Relaxed structures: K2H6SnO6

In K2H6SnO6, a fraction x of the K atoms was replaced by Cs. Every composition used one cell of 15 atoms with 2 of these sites, and the atoms and the lattice relaxed.

K2H6SnO6 (R-3), relaxed in PBE (VASP):
{"group": "R-3", "cell": {"a": 6.879, "c": 12.064}, "sites": [["H", "18f", 0.0104, 0.5815, 0.8084], ["K", "6c", 0, 0, 0.301], ["O", "18f", 0.0474, 0.48, 0.7661], ["Sn", "3a", 0, 0, 0]]}

K2H6SnO6 (R-3), relaxed in LDA (CP2K):
{"group": "R-3", "cell": {"a": 6.563, "c": 11.508}, "sites": [["H", "18f", 0.0009, 0.585, 0.8153], ["K", "6c", 0, 0, 0.3003], ["O", "18f", 0.0424, 0.4772, 0.7696], ["Sn", "3a", 0, 0, 0]]}

CsKH6SnO6 (R3), relaxed in LDA (CP2K):
{"group": "R3", "cell": {"a": 6.883, "c": 11.6}, "sites": [["Cs", "3a", 0, 0, 0.3156], ["H", "9b", 0.0197, 0.5895, 0.8115], ["H", "9b", 0.0854, 0.3476, 0.5199], ["K", "3a", 0, 0, 0.6923], ["O", "9b", 0.0635, 0.4869, 0.7721], ["O", "9b", 0.1559, 0.7708, 0.5614], ["Sn", "3a", 0, 0, 0.9977]]}

Cs2H6SnO6 (R-3), relaxed in LDA (CP2K):
{"group": "R-3", "cell": {"a": 7.08, "c": 11.935}, "sites": [["Cs", "6c", 0, 0, 0.3149], ["H", "18f", 0.0287, 0.5945, 0.8084], ["O", "18f", 0.0659, 0.4921, 0.7699], ["Sn", "3a", 0, 0, 0]]}
